Computed properties of Mn2IrN (P-6m2)

The starting structure is a calculated one from the Open Quantum Materials Database.

Method
We optimised the atoms and lattice with plane-wave r2SCAN in our DFT code, keeping the symmetry. We then ran the hybrid HSE06 (our DFT code) on the result. For comparison we relaxed it with PBEsol (our DFT code) and the machine-learned potential SevenNet-0.

Computing times, on virtual CPUs of a shared Intel Xeon server
Method | k-points | One run
r2SCAN (our DFT code) | 17×17×6 | 69 s on 1 CPU
r2SCAN (VASP) | 17×17×6 | not given
PBEsol (our DFT code) | 17×17×6 | 48 s on 1 CPU
r2SCAN+rVV10 (our DFT code) | 17×17×6 | 39 s on 1 CPU
TASK (VASP) | 17×17×6 | not given
HSE06 (our DFT code) | 14×14×5 | 55 s on 4 CPUs
HSEsol (our DFT code) | 9×9×3 | 63 s on 1 CPU
HSE06 (VASP) | 9×9×3 | not given
RPA@PBEsol (VASP) | n/a | not given
SevenNet-0 | n/a | under 1 s on 1 CPU
PBEsol+DMFT (w2dynamics) | 28×28×10 | not given
One run is the wall time to compute the 4-atom cell from scratch, at fixed geometry with those k-points, plus any analysis of its bands, orbitals and charges, which differs between methods. The RPA's time for a cell covers about twenty starts of its program, on the primitive cell and several k-meshes, which count as one run. DMFT's k-points and times are for primitive cells, which can have fewer atoms, and one run covers its bands and all the iterations of its loop.

The properties listed below are for a state with no moment on Mn. The formation energy's elemental references include antiferromagnetic fcc Mn. The Fermi velocity is from interpolated bands, which at times puts it 10 to 20% too low. HSE06 tends to make a metal's bands too wide and its moments too large, so a GGA is often nearer to measurement. The density of states is a broadened average over interpolated bands, and can be 20% or more from the value at the Fermi level itself. A review of the runs doubts the formation energy, density of states and mean Fermi velocity from r2SCAN (our DFT code), r2SCAN+rVV10 (our DFT code), TASK (VASP), HSE06 (our DFT code), HSEsol (our DFT code) and HSE06 (VASP), as a missing or small moment may come from starting with too little spin, or none.

Structure
{"space_group": "P-6m2 (No. 187)", "abc_angstrom": [2.652, 2.652, 6.596], "angles": [90, 90, 120], "sites": [["N", "1b", 0, 0, 0.5], ["Mn", "2i", 0.6667, 0.3333, 0.3157], ["Ir", "1a", 0, 0, 0]]}

Properties
Property | r2SCAN | HSE06 | PBEsol | SevenNet-0
Formation energy (eV/atom) | −0.103 | n/a | −0.405 | −0.153
Volume per atom (Å³) | 10.04 | n/a | 9.92 | 11.34
Bulk modulus (GPa) | n/a | n/a | n/a | 303
Density of states at E_F (states/eV per atom) | 1.01 | 0.70 | 1.03 | n/a
Mean Fermi velocity (10⁵ m/s) | 3.1 | 3.6 | 3.1 | n/a

It has no band gap in r2SCAN, and the states at the Fermi level are mainly Mn d. It has none in HSE06 either. Dynamical mean-field theory (PBEsol+DMFT in w2dynamics; U = 6.8 eV and J = 0.76 eV on Mn d; a static U of 6 eV on N p) describes the paramagnet at 600 K. Such results depend on U and J, and some true Mott insulators stay metals. The paramagnet is a Fermi liquid. It has a mass enhancement of 1.7 and no large unscreened d moment.

Stability
At 0 K, SevenNet-0 finds it unstable, with imaginary vibration in a supercell of 16 atoms (down to 106i cm⁻¹). The RPA's numerical error is about 5 meV per atom in a crystal with a clear gap and 15 in one without (40 in a magnetic metal), or at times three times that, so it doesn't resolve smaller differences. Its formation energies count from magnetic elements whose own energies can be 0.1 to 0.2 eV per atom off. In RPA@PBEsol (VASP), at the r2SCAN geometry and so with some strain energy, this crystal's formation energy from the elements is −0.238 eV/atom.